Relaxed structures: CdSn2Se2Te

The Se and Te atoms of CdSn2Se2Te were arranged in different patterns on the sites that they share. All patterns used one cell of 12 atoms with 6 of these sites, and the atoms and the lattice relaxed.

CdSn2Se2Te (C2), relaxed in PBEsol (VASP):
{"group": "C2", "cell": {"a": 7.393, "b": 12.484, "c": 4.222, "beta": 124.81}, "sites": [["Cd", "2a", 0, 0.6782, 0], ["Se", "2b", 0, 0.1629, 0.5], ["Se", "2b", 0, 0.8258, 0.5], ["Sn", "2a", 0, 0.0009, 0], ["Sn", "2a", 0, 0.3226, 0], ["Te", "2b", 0, 0.5096, 0.5]]}
